Computed properties of GaP3O9 (Cc)

This crystal was derived from InP3O9 (Cc) by replacing In by Ga.

How was it computed?
We optimised the atoms and lattice with plane-wave PBE in VASP, keeping the symmetry. We then ran the hybrid HSE06@PBE (GPAW) on the result. For comparison we relaxed it with the machine-learned potential MACE-MPA-0+D3(BJ).

Computing times, on virtual CPUs of a shared server
Method | k-points | One run
PBE (VASP) | 4×4×3 | not given
r2SCAN+D3(BJ) (GPAW) | 4×4×3 | 57 min on 8 CPUs
HSE06@PBE (GPAW) | 2×2×2 | 4.7 min on 6 CPUs
MACE-MPA-0+D3(BJ) | n/a | under 1 s on 1 CPU
One run is the wall time to compute the 26-atom cell from scratch, at fixed geometry with those k-points, plus any analysis of its bands, orbitals and charges, which differs between methods.

The formation energy's elemental references include orthorhombic P.

Where are the atoms?
data_GaP3O9
_symmetry_space_group_name_H-M 'Cc'
_symmetry_Int_Tables_number 9
_cell_length_a 13.217
_cell_length_b 6.484
_cell_length_c 9.478
_cell_angle_alpha 90
_cell_angle_beta 126.49
_cell_angle_gamma 90
loop_
_atom_site_label
_atom_site_fract_x
_atom_site_fract_y
_atom_site_fract_z
O1 0.4192 0.1734 0.7958
O2 0.4011 0.0913 0.0921
O3 0.028 0.2839 0.1475
O4 0.1481 0.0265 0.8371
O5 0.1086 0.54 0.4012
O6 0.2778 0.6186 0.3357
O7 0.3667 0.4622 0.1834
O8 0.2156 0.1519 0.1636
O9 0.0138 0.0486 0.5083
P1 0.1115 0.0873 0.1751
P2 0.3857 0.6013 0.3233
P3 0.4934 0.0502 0.7379
Ga1 0.2494 0.2596 0.0002

What does the calculation predict?
Property | PBE | HSE06@PBE | MACE-MPA-0+D3(BJ)
Band gap (eV) | 4.81 | 6.77 | n/a
Formation energy (eV/atom) | −2.094 | n/a | −2.304
Volume per atom (Å³) | 12.56 | n/a | 12.18
Bulk modulus (GPa) | n/a | n/a | 64

In PBE the gap is indirect; the valence edge is mainly O p; the conduction edge is mainly O s, Ga s and P s.

What is known of its stability?
At 0 K, MACE-MPA-0+D3(BJ) finds no imaginary vibration at the zone centre.